Relaxed structures: TiNbRuMo

One point defect at a time was put into TiNbRuMo: Ru-on-Ti antisite; Ti-on-Mo antisite. The perfect cell has 32 atoms. Its lattice was held, and the atoms relaxed.

TiNbRuMo (F-43m), relaxed in PBEsol (VASP):
{"group": "F-43m", "cell": {"a": 6.241}, "sites": [["Mo", "4c", 0.25, 0.25, 0.25], ["Nb", "4d", 0.25, 0.25, 0.75], ["Ru", "4a", 0, 0, 0], ["Ti", "4b", 0, 0, 0.5]]}

A neutral Ru-on-Ti antisite in TiNbRuMo (F-43m), 32-atom cell, relaxed in PBEsol (VASP):
{"group": "F-43m", "cell": {"a": 12.481}, "sites": [["Mo", "16e", 0.1235, 0.1235, 0.8765], ["Mo", "16e", 0.1239, 0.1239, 0.3761], ["Nb", "16e", 0.1252, 0.1252, 0.1252], ["Nb", "16e", 0.1255, 0.1255, 0.6255], ["Ru", "4a", 0, 0, 0], ["Ru", "4b", 0, 0, 0.5], ["Ru", "4d", 0.25, 0.25, 0.75], ["Ru", "24g", 0.0009, 0.25, 0.75], ["Ti", "4c", 0.25, 0.25, 0.25], ["Ti", "24f", 0, 0, 0.2494]]}

A neutral Ti-on-Mo antisite in TiNbRuMo (F-43m), 32-atom cell, relaxed in PBEsol (VASP):
{"group": "F-43m", "cell": {"a": 12.481}, "sites": [["Mo", "4b", 0, 0, 0.5], ["Mo", "24g", 0.0009, 0.25, 0.75], ["Nb", "4c", 0.25, 0.25, 0.25], ["Nb", "4d", 0.25, 0.25, 0.75], ["Nb", "24f", 0, 0, 0.2493], ["Ru", "16e", 0.1243, 0.1243, 0.1243], ["Ru", "16e", 0.1247, 0.1247, 0.6247], ["Ti", "4a", 0, 0, 0], ["Ti", "16e", 0.125, 0.125, 0.375], ["Ti", "16e", 0.1262, 0.1262, 0.8738]]}
